YPdAuAg (I-4m2)

YPdAuAg was derived from CaPdAuAg (I-4m2) by replacing Ca by Y.

How was it computed?
We optimised the atoms and lattice with plane-wave r2SCAN, keeping the symmetry. For comparison we relaxed it with PBEsol.

Computing times, on virtual CPUs of a shared AMD EPYC server
Method | k-points | One run
r2SCAN | 12×12×12 | 70 s on 1 CPU
PBEsol | 12×12×12 | 59 s on 1 CPU
r2SCAN+SOC | 12×12×12 | 2.2 min on 2 CPUs
HSE06 | 10×10×10 | 61 s on 8 CPUs
HSE12s | 10×10×10 | 74 s on 8 CPUs
One run is the wall time to compute the 4-atom cell from scratch, at fixed geometry with those k-points, plus any analysis of its bands, orbitals and charges, which differs between methods.

The plasma energy is the unscreened one, from the bands' slopes on the Fermi surface, which was sampled on a fine grid of its own, and not on the k-mesh. It is not the plasmon's energy, which is shifted by transitions between bands. Among metals that have been measured, Drude fits to optical data mostly come within 10% of such values for simple and noble metals. They are up to about 40% lower for transition metals and their compounds, and lower still for strongly correlated ones. The mean over directions is a root mean square. Spin-orbit coupling can matter with Au: in tests on metals with 5d elements, it lowered the plasma energy by 5% typically and 17% at most. The resistivity is only the part that phonons cause in a perfect, ordered crystal, by the Boltzmann equation with harmonic phonons and no thermal expansion. In tests, half of 74 compounds measured 1.1 to 2 times r2SCAN's value, or 1.2 to 2.1 times PBEsol's, in part from their defects. A quarter measured more, carbides often several times as much, and a few about a third less than was computed. Spin-orbit coupling is left out, and can matter with Au: in tests with Ta, W, Re, Ir and Pt, leaving it out put the resistivity 4 to 36% low. The mean over directions is the inverse of the mean conductivity, and is near a polycrystal's value.

What does the calculation predict?
Formation energy (eV/atom): r2SCAN gives −0.633, PBEsol gives −0.620
Volume per atom (Å³): r2SCAN gives 18.82, PBEsol gives 18.17
Resistivity from phonons at 300 K (mean over directions), in μΩ cm: r2SCAN gives 17.2, PBEsol gives 10.5
Drude plasma energy (mean over directions), in eV: r2SCAN gives 4.61, PBEsol gives 4.55

It has no band gap in r2SCAN. It has none in HSE06 or HSE12s either.

What is known of its stability?
At 0 K, r2SCAN finds no imaginary vibration in a supercell of 256 atoms, though the machine-learned potential PET-MAD-S 1.6 finds a vibration that is very soft or unstable.

Where are the atoms?
The crystal is tetragonal (I-4m2). Its primitive cell in fractional coordinates:
a, b, c = 5.157, 5.157, 5.157 Å; α, β, γ = 131.52°, 131.52°, 70.99°
Y 0 0 0
Pd 0.25 0.75 0.5
Ag 0.5 0.5 0
Au 0.75 0.25 0.5